Relaxed structures: ZrTiNb4N6

Biaxial strain was applied to ZrTiNb4N6 in the (001) plane. Positive strain is tensile. Indices refer to the conventional cell of the ordered crystal (C2). The atoms and the rest of the lattice relaxed, so that the only stress is the imposed one.

ZrTiNb4N6 (C2), unstable to distortion according to a learned potential, relaxed in PBEsol (Quantum ESPRESSO):
{"group": "C2", "cell": {"a": 5.412, "b": 9.219, "c": 5.342, "beta": 108.91}, "sites": [["N", "4c", 0.2353, 0.586, 0.2303], ["N", "4c", 0.2389, 0.7531, 0.7479], ["N", "4c", 0.2439, 0.9107, 0.2444], ["Nb", "2a", 0, 0.0865, 0], ["Nb", "2a", 0, 0.4067, 0], ["Nb", "2b", 0, 0.2412, 0.5], ["Nb", "2b", 0, 0.9286, 0.5], ["Ti", "2a", 0, 0.7555, 0], ["Zr", "2b", 0, 0.5816, 0.5]]}

ZrTiNb4N6 (C2), -0.8% biaxial strain in the (001) plane, relaxed in r2SCAN (VASP):
{"group": "C2", "cell": {"a": 5.446, "b": 9.134, "c": 5.417, "beta": 107.61}, "sites": [["N", "4c", 0.2278, 0.5839, 0.2235], ["N", "4c", 0.2311, 0.7556, 0.7401], ["N", "4c", 0.2436, 0.9113, 0.243], ["Nb", "2a", 0, 0.094, 0], ["Nb", "2a", 0, 0.3975, 0], ["Nb", "2b", 0, 0.2353, 0.5], ["Nb", "2b", 0, 0.9366, 0.5], ["Ti", "2a", 0, 0.753, 0], ["Zr", "2b", 0, 0.5822, 0.5]]}

ZrTiNb4N6 (C2), -0.8% biaxial strain in the (001) plane, relaxed in PBEsol (Quantum ESPRESSO):
{"group": "C2", "cell": {"a": 5.369, "b": 9.145, "c": 5.375, "beta": 108.61}, "sites": [["N", "4c", 0.2353, 0.5861, 0.2302], ["N", "4c", 0.2387, 0.7532, 0.748], ["N", "4c", 0.2435, 0.9108, 0.2437], ["Nb", "2a", 0, 0.0869, 0], ["Nb", "2a", 0, 0.4069, 0], ["Nb", "2b", 0, 0.2413, 0.5], ["Nb", "2b", 0, 0.9285, 0.5], ["Ti", "2a", 0, 0.7549, 0], ["Zr", "2b", 0, 0.5814, 0.5]]}

ZrTiNb4N6 (C2), +0.8% biaxial strain in the (001) plane, relaxed in r2SCAN (VASP):
{"group": "C2", "cell": {"a": 5.534, "b": 9.281, "c": 5.347, "beta": 108.19}, "sites": [["N", "4c", 0.2272, 0.5839, 0.2236], ["N", "4c", 0.2304, 0.7554, 0.7395], ["N", "4c", 0.2439, 0.9112, 0.2442], ["Nb", "2a", 0, 0.094, 0], ["Nb", "2a", 0, 0.3968, 0], ["Nb", "2b", 0, 0.2351, 0.5], ["Nb", "2b", 0, 0.9371, 0.5], ["Ti", "2a", 0, 0.7535, 0], ["Zr", "2b", 0, 0.5825, 0.5]]}

ZrTiNb4N6 (C2), +0.8% biaxial strain in the (001) plane, relaxed in PBEsol (Quantum ESPRESSO):
{"group": "C2", "cell": {"a": 5.456, "b": 9.292, "c": 5.308, "beta": 109.2}, "sites": [["N", "4c", 0.2354, 0.5861, 0.2306], ["N", "4c", 0.2388, 0.7529, 0.7478], ["N", "4c", 0.2441, 0.9108, 0.245], ["Nb", "2a", 0, 0.0862, 0], ["Nb", "2a", 0, 0.4064, 0], ["Nb", "2b", 0, 0.2413, 0.5], ["Nb", "2b", 0, 0.9287, 0.5], ["Ti", "2a", 0, 0.7563, 0], ["Zr", "2b", 0, 0.5816, 0.5]]}

ZrTiNb4N6 (C2), +1.6% biaxial strain in the (001) plane, relaxed in r2SCAN (VASP):
{"group": "C2", "cell": {"a": 5.578, "b": 9.355, "c": 5.312, "beta": 108.5}, "sites": [["N", "4c", 0.2272, 0.584, 0.224], ["N", "4c", 0.2304, 0.7552, 0.7396], ["N", "4c", 0.244, 0.9112, 0.2447], ["Nb", "2a", 0, 0.0937, 0], ["Nb", "2a", 0, 0.3966, 0], ["Nb", "2b", 0, 0.2352, 0.5], ["Nb", "2b", 0, 0.9371, 0.5], ["Ti", "2a", 0, 0.754, 0], ["Zr", "2b", 0, 0.5826, 0.5]]}

ZrTiNb4N6 (C2), +1.6% biaxial strain in the (001) plane, relaxed in PBEsol (Quantum ESPRESSO):
{"group": "C2", "cell": {"a": 5.499, "b": 9.366, "c": 5.273, "beta": 109.49}, "sites": [["N", "4c", 0.2356, 0.5861, 0.231], ["N", "4c", 0.2389, 0.7526, 0.7478], ["N", "4c", 0.2445, 0.9109, 0.2456], ["Nb", "2a", 0, 0.0858, 0], ["Nb", "2a", 0, 0.406, 0], ["Nb", "2b", 0, 0.2415, 0.5], ["Nb", "2b", 0, 0.9285, 0.5], ["Ti", "2a", 0, 0.7572, 0], ["Zr", "2b", 0, 0.5816, 0.5]]}

ZrTiNb4N6 (C2), +1.6% biaxial strain in the (001) plane, other dimensions held, relaxed in r2SCAN (VASP):
{"group": "C2", "cell": {"a": 5.578, "b": 9.355, "c": 5.39, "beta": 108.19}, "sites": [["N", "4c", 0.2273, 0.5835, 0.2239], ["N", "4c", 0.2303, 0.7556, 0.739], ["N", "4c", 0.244, 0.9115, 0.2441], ["Nb", "2a", 0, 0.0952, 0], ["Nb", "2a", 0, 0.3953, 0], ["Nb", "2b", 0, 0.2341, 0.5], ["Nb", "2b", 0, 0.9379, 0.5], ["Ti", "2a", 0, 0.753, 0], ["Zr", "2b", 0, 0.5831, 0.5]]}

ZrTiNb4N6 (C2), +1.6% biaxial strain in the (001) plane, other dimensions held, relaxed in PBEsol (Quantum ESPRESSO):
{"group": "C2", "cell": {"a": 5.499, "b": 9.366, "c": 5.351, "beta": 109.19}, "sites": [["N", "4c", 0.2355, 0.5858, 0.2308], ["N", "4c", 0.2393, 0.753, 0.7478], ["N", "4c", 0.2445, 0.9109, 0.2455], ["Nb", "2a", 0, 0.0863, 0], ["Nb", "2a", 0, 0.4058, 0], ["Nb", "2b", 0, 0.2405, 0.5], ["Nb", "2b", 0, 0.9291, 0.5], ["Ti", "2a", 0, 0.7569, 0], ["Zr", "2b", 0, 0.582, 0.5]]}
